Relaxed structures: Cd5S3Se2

In Cd5S3Se2, every Cd atom was replaced by Zn or Hg. Each began in the structure of Cd5S3Se2, and the atoms and the lattice relaxed within its symmetry.

Cd5S3Se2 (I-4m2), relaxed in PBEsol (our DFT code):
{"group": "I-4m2", "cell": {"a": 4.195, "c": 29.568}, "sites": [["Cd", "2a", 0, 0, 0], ["Cd", "4e", 0, 0, 0.2022], ["Cd", "4e", 0, 0, 0.3938], ["S", "2d", 0, 0.5, 0.75], ["S", "4f", 0, 0.5, 0.1542], ["Se", "4f", 0, 0.5, 0.5531]]}

Cd5S3Se2 (I-4m2), relaxed in AM05 (VASP):
{"group": "I-4m2", "cell": {"a": 4.214, "c": 29.728}, "sites": [["Cd", "2b", 0, 0, 0.5], ["Cd", "4e", 0, 0, 0.1061], ["Cd", "4e", 0, 0, 0.2979], ["S", "2c", 0, 0.5, 0.25], ["S", "4f", 0, 0.5, 0.6541], ["Se", "4f", 0, 0.5, 0.053]]}

Cd5S3Se2 (I-4m2), relaxed in LDA (CP2K):
{"group": "I-4m2", "cell": {"a": 4.174, "c": 29.406}, "sites": [["Cd", "2a", 0, 0, 0], ["Cd", "4e", 0, 0, 0.202], ["Cd", "4e", 0, 0, 0.3943], ["S", "2d", 0, 0.5, 0.75], ["S", "4f", 0, 0.5, 0.1539], ["Se", "4f", 0, 0.5, 0.5529]]}

Zn5S3Se2 (I-4m2), relaxed in PBEsol (our DFT code):
{"group": "I-4m2", "cell": {"a": 3.869, "c": 27.291}, "sites": [["S", "2d", 0, 0.5, 0.75], ["S", "4f", 0, 0.5, 0.1544], ["Se", "4f", 0, 0.5, 0.5532], ["Zn", "2a", 0, 0, 0], ["Zn", "4e", 0, 0, 0.2022], ["Zn", "4e", 0, 0, 0.3934]]}

Zn5S3Se2 (I-4m2), relaxed in AM05 (VASP):
{"group": "I-4m2", "cell": {"a": 3.88, "c": 27.384}, "sites": [["S", "2d", 0, 0.5, 0.75], ["S", "4f", 0, 0.5, 0.1544], ["Se", "4f", 0, 0.5, 0.5532], ["Zn", "2a", 0, 0, 0], ["Zn", "4e", 0, 0, 0.2022], ["Zn", "4e", 0, 0, 0.3935]]}

Hg5S3Se2 (I-4m2), relaxed in AM05 (VASP):
{"group": "I-4m2", "cell": {"a": 4.256, "c": 29.98}, "sites": [["Hg", "2a", 0, 0, 0], ["Hg", "4e", 0, 0, 0.2021], ["Hg", "4e", 0, 0, 0.3939], ["S", "2d", 0, 0.5, 0.75], ["S", "4f", 0, 0.5, 0.1541], ["Se", "4f", 0, 0.5, 0.553]]}

Hg5S3Se2 (I-4m2), relaxed in LDA (CP2K):
{"group": "I-4m2", "cell": {"a": 4.202, "c": 29.551}, "sites": [["Hg", "2b", 0, 0, 0.5], ["Hg", "4e", 0, 0, 0.1062], ["Hg", "4e", 0, 0, 0.2978], ["S", "2c", 0, 0.5, 0.25], ["S", "4f", 0, 0.5, 0.6542], ["Se", "4f", 0, 0.5, 0.0531]]}

Hg5S3Se2 (I-4m2), held on the lattice of Cd5S3Se2, relaxed in PBEsol (our DFT code):
{"group": "I-4m2", "cell": {"a": 4.195, "c": 29.568}, "sites": [["Hg", "2a", 0, 0, 0], ["Hg", "4e", 0, 0, 0.2022], ["Hg", "4e", 0, 0, 0.3936], ["S", "2d", 0, 0.5, 0.75], ["S", "4f", 0, 0.5, 0.1543], ["Se", "4f", 0, 0.5, 0.5531]]}

Hg5S3Se2 (I-4m2), held on the lattice of Cd5S3Se2, relaxed in AM05 (VASP):
{"group": "I-4m2", "cell": {"a": 4.214, "c": 29.729}, "sites": [["Hg", "2a", 0, 0, 0], ["Hg", "4e", 0, 0, 0.2021], ["Hg", "4e", 0, 0, 0.3938], ["S", "2d", 0, 0.5, 0.75], ["S", "4f", 0, 0.5, 0.1542], ["Se", "4f", 0, 0.5, 0.5531]]}
